Crystal record: Al5PtCo2 (I4/mmm)

This crystal was built from Fe5PtNi2 (I4/mmm) by replacing Fe by Al, then replacing Ni by Co.

We optimised the atoms and lattice with plane-wave r2SCAN in our DFT code, keeping the symmetry. For comparison we relaxed it with the hybrid HSE06 (our DFT code), PBEsol (our DFT code) and the machine-learned potential PET-OMat-S.

Computing times, on virtual CPUs of a shared AMD EPYC server
Method | k-points | One run
r2SCAN (our DFT code) | 10×10×10 | 59 s on 1 CPU
PBEsol (our DFT code) | 10×10×10 | 40 s on 1 CPU
r2SCAN (our DFT code, second run) | 10×10×10 | 37 s on 1 CPU
HSE06 (our DFT code) | 8×8×8 | 51 s on 6 CPUs
PET-OMat-S | n/a | under 1 s on 1 CPU
PBEsol+DMFT (w2dynamics) | 10×10×10 | not given
One run is the wall time to compute the 8-atom cell from scratch, at fixed geometry with those k-points, plus any analysis of its bands, orbitals and charges, which differs between methods. DMFT's k-points and times are for primitive cells, which can have fewer atoms, and one run covers its bands and all the iterations of its loop.

The properties listed below are for a state with no moment on Co. HSE06 tends to make a metal's bands too wide and its moments too large, so a GGA is often nearer to measurement. The density of states is a broadened average over interpolated bands, and can be 20% or more from the value at the Fermi level itself.

Tetragonal, I4/mmm (No. 139), with a = 3.911 Å, c = 13.668 Å
Al 2a (0, 0, 0), 8g (0, 1/2, 0.1432)
Co 4e (0, 0, 0.2462)
Pt 2b (0, 0, 1/2)

Property | r2SCAN | HSE06 | PBEsol | PET-OMat-S
Formation energy (eV/atom) | −0.524 | −0.494 | −0.551 | −0.551
Volume per atom (Å³) | 13.07 | 13.09 | 13.06 | 13.44
Bulk modulus (GPa) | 163 | 158 | 158 | 145
Density of states at E_F (states/eV per atom) | 0.48 | 0.35 | 0.51 | n/a
Shear modulus (GPa) | 63 | 65 | 59 | 62
Debye temperature from elasticity (K) | 423 | 429 | 408 | 421
Highest phonon at Γ (cm⁻¹) | n/a | 390 | 373 | 373

It has no band gap in r2SCAN, and the states at the Fermi level are mainly Co d and Al p. It has none in HSE06 either. The force field EAM disagrees on the volume per atom, giving 14.56 Å³. RPA@r2SCAN in the program VASP has no result, as it didn't converge within the allowed steps. Dynamical mean-field theory (PBEsol+DMFT in w2dynamics; U = 7.3 eV and J = 0.88 eV on Co d) describes the paramagnet at 600 K. Such results depend on U and J. The paramagnet is a Fermi liquid. It has a mass enhancement of 1.3 and no large unscreened d moment.

At 0 K, PBEsol finds no imaginary vibration at the zone centre.